Relaxed structures: Cs2AuCuO2

Films of Cs2AuCuO2 with (010) faces were cut to different thicknesses. Each has the bulk's composition, and bare surfaces. Indices refer to the conventional cell of the ordered crystal (C2/m). The in-plane lattice was held at the bulk's, and all atoms relaxed.

The (010) surface of Cs2AuCuO2 (C2/m), 5.8 Å film, relaxed in PBEsol:
12
Lattice="5.3344 0.0006 0 -0.6268 10.6015 0 0 0 15.9099" pbc="T T F"
Cs 1.094 3.033 6.319
Cs 3.614 7.569 6.319
Cu 0 0 6.992
Au 2.667 0 6.98
O 4.15 1.374 6.959
O 0.557 9.228 6.959
Cu -0.313 5.301 8.918
Au 2.354 5.301 8.93
O 0.871 3.927 8.951
O 3.837 6.675 8.951
Cs 3.927 2.268 9.591
Cs 0.78 8.334 9.591

The (010) surface of Cs2AuCuO2 (C2/m), 8.7 Å film, relaxed in PBEsol:
18
Lattice="5.3344 0.0006 0 -0.6268 10.6015 0 0 0 18.8198" pbc="T T F"
Cu 0 0 6.594
Au 2.667 0 6.588
O 4.151 1.378 6.595
Cs 1.043 3.108 6.551
Cs 3.665 7.494 6.551
O 0.556 9.224 6.595
Cs 3.747 1.981 9.41
O 0.868 3.924 9.41
Cu -0.313 5.301 9.41
Au 2.354 5.301 9.41
O 3.839 6.679 9.41
Cs 0.96 8.622 9.41
Cu 0 0 12.226
Au 2.667 0 12.232
O 4.151 1.378 12.224
O 0.556 9.224 12.224
Cs 1.043 3.108 12.269
Cs 3.665 7.494 12.269

The (010) surface of Cs2AuCuO2 (C2/m), 11.6 Å film, relaxed in PBEsol:
24
Lattice="5.3344 0.0006 0 -0.6268 10.6015 0 0 0 21.7296" pbc="T T F"
Cs 1.08 3.087 6.461
Cs 3.627 7.515 6.461
Cu 0 0 6.736
Au 2.667 0 6.732
O 4.151 1.377 6.729
O 0.557 9.225 6.729
O 0.868 3.927 9.219
Cu -0.313 5.301 9.213
Au 2.354 5.301 9.212
O 3.84 6.675 9.219
Cs 3.864 1.998 9.526
Cs 0.844 8.604 9.526
Cs 1.157 3.303 12.203
Cs 3.551 7.299 12.203
Cu 0 0 12.517
Au 2.667 0 12.518
O 4.153 1.375 12.51
O 0.554 9.228 12.51
O 0.87 3.925 15
Cu -0.313 5.301 14.994
Au 2.354 5.301 14.997
O 3.838 6.677 15
Cs 3.941 2.214 15.268
Cs 0.767 8.388 15.268
